NaLi2WF6 (R-3)

This crystal was modelled from NaLi2MoF6 (R3) by replacing Mo by W.

The geometry is from r2SCAN (VASP, 520 eV cutoff) under symmetry constraints. Values from PBEsol (VASP) and the machine-learned potential SevenNet-l3i5 follow a separate relaxation.

Computing times, on virtual CPUs of a shared Intel Xeon server
Method | k-points | One run
r2SCAN (VASP) | 8×8×8 | 4.8 min on 8 CPUs
PBEsol (VASP) | 8×8×8 | 5 min on 2 CPUs
r2SCAN+rVV10 (VASP) | 8×8×8 | 14 min on 4 CPUs
MS1 (VASP) | 8×8×8 | 5.6 min on 6 CPUs
SevenNet-l3i5 | n/a | under 1 s on 1 CPU
One run is the wall time to compute the 10-atom cell from scratch, at fixed geometry with those k-points, plus any analysis of its bands, orbitals and charges, which differs between methods.

The density of states is a broadened average over interpolated bands, and can be 20% or more from the value at the Fermi level itself. A review of the runs doubts the density of states, as the average over energy may be far from the value at the Fermi level itself, and can even change the other way. A review of the runs doubts the band gap, density of states and formation energy, as a missing or small moment may come from starting with too little spin, or none.

The crystal is trigonal (R-3). Its primitive cell in extended XYZ format, in Å:
10
Lattice="2.5956 1.4986 5.0933 -2.5956 1.4986 5.0933 0 -2.9971 5.0933" pbc="T T T"
Li 0 0 10.555
Li 0 0 4.607
F -0.841 1.262 8.986
F 1.513 0.098 8.986
F -0.672 -1.359 8.986
F 0.841 -1.262 6.175
F -1.513 -0.098 6.175
F 0.672 1.359 6.175
Na 0 0 15.221
W 0 0 7.581

At 0 K, SevenNet-l3i5 finds no imaginary vibration in a supercell of 80 atoms.

Property | Method and value
Formation energy (eV/atom) | r2SCAN gives −2.563, PBEsol gives −2.347
Volume per atom (Å³) | r2SCAN gives 11.89, PBEsol gives 12.12, SevenNet-l3i5 gives 12.97
Bulk modulus (GPa) | SevenNet-l3i5 gives 40
Density of states at E_F (states/eV per atom) | r2SCAN gives 1.62, PBEsol gives 1.61

It has no band gap in r2SCAN, and the states at the Fermi level are mainly W d.